Monoclinic Cd3Zn3S2Te4 from first principles

The starting structure is that of ZnTe (P6_3mc), with 1/3 of the Te replaced by S and 1/2 of the Zn replaced by Cd in one ordered arrangement.

The geometry is from HSE06 (our DFT code, 420 eV cutoff) under symmetry constraints. Values from r2SCAN (our DFT code) and the machine-learned potential PET-OMAD-S follow a separate relaxation.

Computing times, on virtual CPUs of a shared Intel Xeon server
Method | k-points | One run
HSE06 (our DFT code) | 3×2×3 | 2.6 min on 2 CPUs
r2SCAN (our DFT code) | 6×4×6 | 4.4 min on 2 CPUs
r2SCAN+D3(BJ)-ATM (our DFT code) | 6×4×6 | 1.8 min on 2 CPUs
mTASK (VASP) | 6×4×6 | not given
LC-ωPBE (VASP) | 3×2×3 | not given
PET-OMAD-S | n/a | under 1 s on 1 CPU
One run is the wall time to compute the 12-atom cell from scratch, at fixed geometry with those k-points, plus any analysis of its bands, orbitals and charges, which differs between methods. Semilocal runs correct the energies, forces and stresses of HSE06 (our DFT code) for a coarse k-mesh, and a single run's time leaves them out.

Spin-orbit coupling is left out of the properties listed below, though the crystal holds Te. The formation energy's elemental references include the S8 molecule. The HSE06 k-mesh is coarse, which can put its gap about 0.1 eV off.

The crystal is monoclinic (Cm). Its primitive cell in extended XYZ format, in Å:
12
Lattice="0.8098 -4.2374 0 0.0091 0.0017 -7.0888 10.6745 4.2361 -0.002" pbc="T T T"
S 1.703 -1.871 -2.621
S 8.998 -0.477 -2.772
Zn 1.674 -1.876 -0.238
Zn 2.305 0.441 -3.417
Zn 6.731 -0.91 -3.411
Cd 4.838 0.925 -7.009
Cd 9.026 -0.471 -0.241
Cd 9.896 1.891 -3.444
Te 2.264 0.433 -6.129
Te 4.901 0.937 -2.714
Te 6.637 -0.928 -6.041
Te 9.991 1.909 -6.28

Band gap (eV): HSE06 gives 1.05, r2SCAN gives 0.59
Formation energy (eV/atom): HSE06 gives −0.628, r2SCAN gives −0.605, PET-OMAD-S gives −0.437
Volume per atom (Å³): HSE06 gives 28.75, r2SCAN gives 28.48, PET-OMAD-S gives 27.79
Bulk modulus (GPa): PET-OMAD-S gives 49

In HSE06 the gap is direct. LC-ωPBE typically makes a semiconductor's gap 4.5 eV too wide. The hybrid LC-ωPBE in the program VASP disagrees on the band gap, giving 5.92 eV. Local-orbital LDA in the program CP2K disagrees on the band gap, giving 0.00 eV.

At 0 K, HSE06 finds no imaginary vibration at the zone centre.